Relaxed structures: K2Sc2Bi2Se

One point defect at a time was put into K2Sc2Bi2Se: Sc vacancy; Se vacancy. The perfect cell has 35 atoms. Its lattice was held, and the atoms relaxed.

K2Sc2Bi2Se (I4/mmm), relaxed in r2SCAN+rVV10+SOC:
{"group": "I4/mmm", "cell": {"a": 5.063, "c": 17.773}, "sites": [["Bi", "4e", 0, 0, 0.389], ["K", "4e", 0, 0, 0.1818], ["Sc", "4c", 0, 0.5, 0], ["Se", "2a", 0, 0, 0]]}

A neutral Sc vacancy in K2Sc2Bi2Se (I4/mmm), 35-atom cell, relaxed in r2SCAN (doubtful: the cell, or its vacuum, may be too small for this result):
{"group": "C2/m", "cell": {"a": 16.1, "b": 17.967, "c": 11.384, "beta": 135.0}, "sites": [["Bi", "4h", 0, 0.4149, 0.5], ["Bi", "8j", 0.1155, 0.118, 0.8906], ["Bi", "8j", 0.1996, 0.3882, 0.3039], ["K", "4h", 0, 0.1813, 0.5], ["K", "8j", 0.0983, 0.3204, 0.9024], ["K", "8j", 0.1813, 0.1767, 0.2773], ["Sc", "2b", 0, 0.5, 0], ["Sc", "4i", 0.06, 0, 0.34], ["Sc", "4i", 0.1256, 0.5, 0.414], ["Sc", "4i", 0.2124, 0, 0.7909], ["Sc", "4i", 0.2347, 0.5, 0.8504], ["Se", "2c", 0, 0, 0.5], ["Se", "4i", 0.0941, 0.5, 0.8917], ["Se", "4i", 0.1761, 0, 0.2669]]}

A neutral Sc vacancy in K2Sc2Bi2Se (I4/mmm), 35-atom cell, relaxed in PBEsol (doubtful: the cell, or its vacuum, may be too small for this result):
{"group": "C2/m", "cell": {"a": 15.943, "b": 17.775, "c": 11.273, "beta": 135.0}, "sites": [["Bi", "4h", 0, 0.4132, 0.5], ["Bi", "8j", 0.1129, 0.1161, 0.8896], ["Bi", "8j", 0.2034, 0.3898, 0.3082], ["K", "4h", 0, 0.1814, 0.5], ["K", "8j", 0.0988, 0.3201, 0.9041], ["K", "8j", 0.1822, 0.1772, 0.2786], ["Sc", "2b", 0, 0.5, 0], ["Sc", "4i", 0.0747, 0, 0.3623], ["Sc", "4i", 0.1254, 0.5, 0.4182], ["Sc", "4i", 0.2093, 0, 0.7973], ["Sc", "4i", 0.228, 0.5, 0.8405], ["Se", "2c", 0, 0, 0.5], ["Se", "4i", 0.0921, 0.5, 0.8887], ["Se", "4i", 0.1713, 0, 0.2587]]}

A neutral Sc vacancy in K2Sc2Bi2Se (I4/mmm), 35-atom cell, relaxed in r2SCAN+rVV10+SOC (doubtful: the cell, or its vacuum, may be too small for this result):
{"group": "C2/m", "cell": {"a": 16.01, "b": 17.773, "c": 11.321, "beta": 135.0}, "sites": [["Bi", "4h", 0, 0.4101, 0.5], ["Bi", "8j", 0.1152, 0.1183, 0.89], ["Bi", "8j", 0.201, 0.387, 0.3064], ["K", "4h", 0, 0.1836, 0.5], ["K", "8j", 0.0973, 0.3197, 0.901], ["K", "8j", 0.183, 0.1778, 0.2783], ["Sc", "2b", 0, 0.5, 0], ["Sc", "4i", 0.0651, 0, 0.3478], ["Sc", "4i", 0.1246, 0.5, 0.4168], ["Sc", "4i", 0.2118, 0, 0.7922], ["Sc", "4i", 0.2308, 0.5, 0.8453], ["Se", "2c", 0, 0, 0.5], ["Se", "4i", 0.093, 0.5, 0.8901], ["Se", "4i", 0.1738, 0, 0.2625]]}

A neutral Se vacancy in K2Sc2Bi2Se (I4/mmm), 35-atom cell, relaxed in r2SCAN:
{"group": "I4/m", "cell": {"a": 11.384, "c": 17.967}, "sites": [["Bi", "4e", 0, 0, 0.3913], ["Bi", "16i", 0.0976, 0.2943, 0.1088], ["K", "4e", 0, 0, 0.1788], ["K", "16i", 0.0995, 0.2994, 0.3191], ["Sc", "4c", 0, 0.5, 0], ["Sc", "8h", 0.0961, 0.8094, 0], ["Sc", "8h", 0.0976, 0.7985, 0.5], ["Se", "8h", 0.1056, 0.3019, 0.5]]}

A neutral Se vacancy in K2Sc2Bi2Se (I4/mmm), 35-atom cell, relaxed in PBEsol:
{"group": "I4/m", "cell": {"a": 11.273, "c": 17.775}, "sites": [["Bi", "4e", 0, 0, 0.3919], ["Bi", "16i", 0.0976, 0.2944, 0.1083], ["K", "4e", 0, 0, 0.1787], ["K", "16i", 0.0991, 0.2994, 0.3189], ["Sc", "4c", 0, 0.5, 0], ["Sc", "8h", 0.0965, 0.8093, 0], ["Sc", "8h", 0.0968, 0.7986, 0.5], ["Se", "8h", 0.1064, 0.3019, 0.5]]}

A neutral Se vacancy in K2Sc2Bi2Se (I4/mmm), 35-atom cell, relaxed in r2SCAN+rVV10+SOC:
{"group": "I4/m", "cell": {"a": 11.321, "c": 17.773}, "sites": [["Bi", "4e", 0, 0, 0.3899], ["Bi", "16i", 0.0976, 0.2946, 0.11], ["K", "4e", 0, 0, 0.1795], ["K", "16i", 0.0993, 0.2995, 0.3185], ["Sc", "4c", 0, 0.5, 0], ["Sc", "8h", 0.0959, 0.8106, 0], ["Sc", "8h", 0.0971, 0.7985, 0.5], ["Se", "8h", 0.1064, 0.3019, 0.5]]}
